Computed properties of In6PSb3As2 (C2)

In6PSb3As2 was modelled from In6PAs5 (C222; itself made from InAs by substitution) by replacing 60% of the As by Sb in an ordered pattern.

Method
The geometry is from r2SCAN (our DFT code, 500 eV cutoff) under symmetry constraints. Single-point runs followed with the hybrid HSE06 (VASP). Values from PBEsol (our DFT code) follow a separate relaxation.

Computing times, on virtual CPUs of a shared Intel Xeon server
Method | k-points | One run
r2SCAN (our DFT code) | 5×5×5 | 4 min on 2 CPUs
PBEsol (our DFT code) | 5×5×5 | 2.7 min on 2 CPUs
MS-B86bl (VASP) | 5×5×5 | not given
r2SCAN+D3(BJ) (our DFT code) | 5×5×5 | 2.7 min on 2 CPUs
HSE06 (VASP) | 3×3×3 | not given
PBE0 (our DFT code) | 3×3×3 | 4 min on 2 CPUs
One run is the wall time to compute the 12-atom cell from scratch, at fixed geometry with those k-points, plus any analysis of its bands, orbitals and charges, which differs between methods. Semilocal runs correct the energies, forces and stresses of PBE0 (our DFT code) for a coarse k-mesh, and a single run's time leaves them out.

Spin-orbit coupling is left out of the properties listed below, though the crystal holds Sb. The formation energy's elemental references include orthorhombic P.

Structure
The crystal is monoclinic (C2). Its primitive cell in extended XYZ format, in Å:
12
Lattice="3.1516 -9.4142 0.0002 3.1516 9.4142 0.0002 0.0005 0 6.3012" pbc="T T T"
P 3.152 0.038 0
Sb 3.152 -6.278 0
Sb 3.152 -3.065 3.151
Sb 3.152 9.365 3.151
As 3.152 3.106 3.151
As 3.152 6.249 0
In 1.711 1.531 1.574
In 4.592 1.531 4.728
In 4.697 -1.534 1.365
In 1.691 4.71 4.671
In 1.606 -1.534 4.937
In 4.612 4.71 1.631

Properties
Method | Band gap (eV) | Formation energy (eV/atom) | Volume per atom (Å³) | Bulk modulus (GPa)
r2SCAN | 0.08 | −0.294 | 31.16 | n/a
HSE06 | 0.33 | n/a | n/a | n/a
PBEsol | 0.00 | −0.119 | 30.71 | 50

The r2SCAN gap is so narrow that the bands may be crossed or inverted. PBE0 typically makes a semiconductor's gap 0.5 eV too wide. The hybrid PBE0 in our DFT code disagrees on the band gap, giving 0.90 eV.

Stability
At 0 K, r2SCAN finds no imaginary vibration at the zone centre. Its r2SCAN energy of mixing from In6PAs5 and In6PSb5 in the C222 structure is +9 meV/atom.